Relaxed structures: YSc2N3

Films of YSc2N3 with (100) faces were cut to different thicknesses. Each has the bulk's composition, and bare surfaces. Indices refer to the conventional cell of the ordered crystal (Pmmn). On the cubic axes of the simpler crystal in which Sc and Y aren't told apart, (100) is of the type {110}. The in-plane lattice was held at the bulk's, and all atoms relaxed.

The (100) surface of YSc2N3 (Pmmn), 4.9 Å film, relaxed in r2SCAN:
18
Lattice="4.6621 0 0 0 9.8438 0 0 0 16.2409" pbc="T T F"
Y 0 4.041 6.437
N 2.331 0.814 6.615
N 2.331 4.011 6.576
Sc 0 7.453 6.639
N 2.331 7.491 6.558
Sc 0 0.786 6.658
N 0 2.362 8.12
Sc 2.331 2.413 8.12
Y 2.331 5.749 8.12
N 0 5.843 8.12
N 0 9.039 8.12
Sc 2.331 9.057 8.12
Sc 0 0.786 9.583
N 2.331 0.814 9.626
Sc 0 7.453 9.602
N 2.331 4.011 9.665
N 2.331 7.491 9.683
Y 0 4.041 9.804

The (100) surface of YSc2N3 (Pmmn), 4.9 Å film, relaxed in PBEsol:
18
Lattice="4.6274 0 0 0 9.7715 0 0 0 16.2409" pbc="T T F"
Y 0 4.018 6.454
N 2.314 0.8 6.616
N 2.314 3.973 6.59
Sc 0 7.403 6.645
N 2.314 7.435 6.568
Sc 0 0.784 6.663
N 0 2.352 8.12
Sc 2.314 2.397 8.12
Y 2.314 5.71 8.12
N 0 5.791 8.12
N 0 8.975 8.12
Sc 2.314 8.991 8.12
Sc 0 0.784 9.578
N 2.314 0.8 9.625
Sc 0 7.403 9.596
N 2.314 3.973 9.651
N 2.314 7.435 9.673
Y 0 4.018 9.787

The (100) surface of YSc2N3 (Pmmn), 6.5 Å film, relaxed in r2SCAN:
24
Lattice="4.6621 0 0 0 9.8438 0 0 0 17.8613" pbc="T T F"
Y 0 4.041 6.413
N 2.331 3.99 6.632
N 2.331 7.483 6.618
Sc 0 0.763 6.72
N 2.331 0.793 6.683
Sc 0 7.449 6.673
Sc 2.331 2.389 7.942
N 0 5.777 7.858
N 0 2.38 7.962
Y 2.331 5.761 8.015
N 0 9.02 8.015
Sc 2.331 9.03 7.981
N 2.331 0.824 9.846
Y 0 4.083 9.846
Sc 0 0.814 9.88
Sc 0 7.455 9.919
N 2.331 7.464 9.899
N 2.331 4.066 10.004
Sc 2.331 9.081 11.142
N 0 2.361 11.243
Sc 2.331 2.395 11.188
N 0 5.853 11.229
N 0 9.05 11.179
Y 2.331 5.803 11.448

The (100) surface of YSc2N3 (Pmmn), 6.5 Å film, relaxed in PBEsol:
24
Lattice="4.6274 0 0 0 9.7715 0 0 0 17.8613" pbc="T T F"
Y 0 4.009 6.432
N 2.314 7.429 6.633
Sc 0 0.757 6.727
N 2.314 0.789 6.698
N 2.314 3.961 6.653
Sc 0 7.396 6.68
N 0 5.734 7.864
N 0 2.363 7.976
Sc 2.314 2.371 7.966
Y 2.314 5.72 8.031
N 0 8.955 8.027
Sc 2.314 8.964 8.003
N 2.314 0.817 9.834
Y 0 4.052 9.831
Sc 0 0.808 9.858
Sc 0 7.4 9.895
N 2.314 7.409 9.885
N 2.314 4.037 9.997
Sc 2.314 9.014 11.134
N 0 2.342 11.228
Sc 2.314 2.376 11.182
N 0 5.811 11.208
N 0 8.983 11.163
Y 2.314 5.762 11.429

The (100) surface of YSc2N3 (Pmmn), 8.1 Å film, relaxed in r2SCAN:
30
Lattice="4.6621 0 0 0 9.8438 0 0 0 19.4817" pbc="T T F"
Y 0 4.038 6.392
N 2.331 3.989 6.565
N 2.331 7.517 6.57
Sc 0 0.768 6.707
N 2.331 0.804 6.666
Sc 0 7.475 6.658
N 0 2.361 8.029
Sc 2.331 2.4 8.027
N 0 5.83 7.951
Y 2.331 5.764 8.001
N 0 9.034 8.11
Sc 2.331 9.055 8.073
Sc 0 0.808 9.741
N 2.331 0.811 9.741
Y 0 4.047 9.741
N 2.331 4.033 9.741
Sc 0 7.473 9.741
N 2.331 7.474 9.741
N 0 9.034 11.372
Sc 2.331 9.055 11.408
N 0 2.361 11.453
Sc 2.331 2.4 11.455
N 0 5.83 11.531
Y 2.331 5.764 11.48
Sc 0 0.768 12.775
N 2.331 0.804 12.816
Sc 0 7.475 12.824
N 2.331 3.989 12.917
N 2.331 7.517 12.912
Y 0 4.038 13.09

The (100) surface of YSc2N3 (Pmmn), 8.1 Å film, relaxed in PBEsol:
30
Lattice="4.6274 0 0 0 9.7715 0 0 0 19.4817" pbc="T T F"
Y 0 4.008 6.42
N 2.314 3.959 6.59
N 2.314 7.464 6.59
Sc 0 0.763 6.72
N 2.314 0.796 6.679
Sc 0 7.423 6.673
N 0 2.345 8.043
Y 2.314 5.723 8.021
N 0 5.783 7.961
Sc 2.314 2.382 8.052
N 0 8.968 8.122
Sc 2.314 8.99 8.096
Sc 0 0.802 9.741
N 2.314 0.805 9.741
Y 0 4.02 9.741
N 2.314 3.999 9.741
Sc 0 7.413 9.741
N 2.314 7.42 9.741
N 0 2.345 11.439
Sc 2.314 2.382 11.43
N 0 8.968 11.36
Sc 2.314 8.99 11.386
Y 2.314 5.723 11.46
N 0 5.783 11.52
Sc 0 0.763 12.762
N 2.314 0.796 12.803
Sc 0 7.423 12.809
N 2.314 3.959 12.892
N 2.314 7.464 12.892
Y 0 4.008 13.062

The (100) surface of YSc2N3 (Pmmn), 9.7 Å film, relaxed in r2SCAN:
36
Lattice="4.6621 0 0 0 9.8438 0 0 0 21.1021" pbc="T T F"
Y 0 4.029 6.364
N 2.331 3.981 6.574
N 2.331 7.505 6.592
Sc 0 0.755 6.714
N 2.331 0.788 6.685
Sc 0 7.468 6.657
N 0 5.78 7.833
N 0 2.37 7.962
Sc 2.331 2.398 7.961
Y 2.331 5.761 7.968
Sc 2.331 9.033 8.033
N 0 9.024 8.063
Y 0 4.051 9.725
Sc 0 0.784 9.825
N 2.331 0.803 9.832
N 2.331 4 9.847
N 2.331 7.488 9.811
Sc 0 7.477 9.851
N 0 2.356 11.291
Sc 2.331 2.367 11.251
N 0 5.844 11.256
N 0 9.041 11.27
Sc 2.331 9.06 11.278
Y 2.331 5.792 11.377
N 2.331 0.82 13.039
Sc 0 0.81 13.069
Y 0 4.083 13.135
Sc 0 7.446 13.141
N 2.331 7.474 13.14
N 2.331 4.063 13.269
Sc 2.331 2.376 14.445
N 0 9.056 14.417
Sc 2.331 9.088 14.388
N 0 2.339 14.51
N 0 5.863 14.528
Y 2.331 5.815 14.738

The (100) surface of YSc2N3 (Pmmn), 9.7 Å film, relaxed in PBEsol:
36
Lattice="4.6274 0 0 0 9.7715 0 0 0 21.1021" pbc="T T F"
Y 0 4.002 6.401
N 2.314 3.953 6.611
N 2.314 7.457 6.618
Sc 0 0.752 6.735
N 2.314 0.787 6.708
Sc 0 7.417 6.679
N 0 5.742 7.861
N 0 2.355 7.987
Sc 2.314 2.382 7.998
Y 2.314 5.723 7.998
N 0 8.962 8.086
Sc 2.314 8.972 8.063
Y 0 4.023 9.73
Sc 0 0.778 9.823
N 2.314 0.798 9.834
Sc 0 7.42 9.845
N 2.314 7.431 9.813
N 2.314 3.973 9.85
N 0 2.341 11.289
Sc 2.314 2.352 11.257
N 0 5.799 11.252
N 0 8.973 11.268
Sc 2.314 8.994 11.279
Y 2.314 5.748 11.373
Sc 0 0.8 13.039
N 2.314 0.809 13.016
Y 0 4.049 13.105
Sc 0 7.389 13.104
N 2.314 7.416 13.115
N 2.314 4.03 13.241
Sc 2.314 2.354 14.423
N 0 8.985 14.394
Sc 2.314 9.02 14.367
N 0 2.315 14.484
N 0 5.818 14.491
Y 2.314 5.769 14.701
